Crystal record: Ta2SnTiO8 (I-42m)

Ta2SnTiO8 was derived from Zr3GeO8 (I-42m) by replacing 33.3% of the Zr by Sn in an ordered pattern, then replacing Ge by Ti, then replacing Zr by Ta.

How was it computed?
PBE: plane-wave DFT, gave the structure
HSEsol: hybrid DFT, at the PBE geometry
MACE-MPA-0+D3(BJ): machine-learned potential, relaxed for itself

Computing times, on virtual CPUs of a shared Intel Xeon (Granite Rapids) server
Method | k-points | One run
PBE | 6×6×6 | 63 s on 1 CPU
r2SCAN+rVV10 | 6×6×6 | 92 s on 1 CPU
HSEsol | 3×3×3 | 73 s on 1 CPU
MACE-MPA-0+D3(BJ) | n/a | under 1 s on 1 CPU
One run is the wall time to compute the 12-atom cell from scratch, at fixed geometry with those k-points, plus any analysis of its bands, orbitals and charges, which differs between methods.

A machine-learned potential finds that this structure, once disturbed, distorts and gains at least 103 meV per atom. The HSEsol k-mesh misses a band edge, which was reached by a step of 0.10 eV along the PBE bands.

Where are the atoms?
The crystal is tetragonal (I-42m). Its primitive cell in POSCAR format:
Ta2SnTiO8
1.0
-2.5017 2.5017 5.7114
2.5017 -2.5017 5.7114
2.5017 2.5017 -5.7114
O Ti Sn Ta
8 1 1 2
Direct
0.5363 0.5363 0.4323
0.4637 0.896 0
0.896 0.4637 0
0.104 0.104 0.5677
0.3068 0.3068 0.4139
0.6932 0.1071 0
0.1071 0.6932 0
0.8929 0.8929 0.5861
0 0 0
0.5 0.5 0
0.75 0.25 0.5
0.25 0.75 0.5

Ta has 8 O at 1.96 to 2.48 Å; Ti has 4 O at 1.86 Å; Sn has 8 O at 2.37 to 2.56 Å.

What does the calculation predict?
Method | Band gap (eV) | Formation energy (eV/atom) | Volume per atom (Å³) | Highest TO phonon at Γ (cm⁻¹)
PBE | 0.61 | −2.404 | 11.92 | 764
HSEsol | 1.32 | n/a | n/a | n/a
MACE-MPA-0+D3(BJ) | n/a | −2.655 | 11.73 | 760

In PBE the gap is indirect; the valence edge is mainly O p and Sn s; the conduction edge is mainly Ta d and Ti d.

What is known of its stability?
At 0 K, PBE finds it unstable, with imaginary vibration at the zone centre (down to 177i cm⁻¹).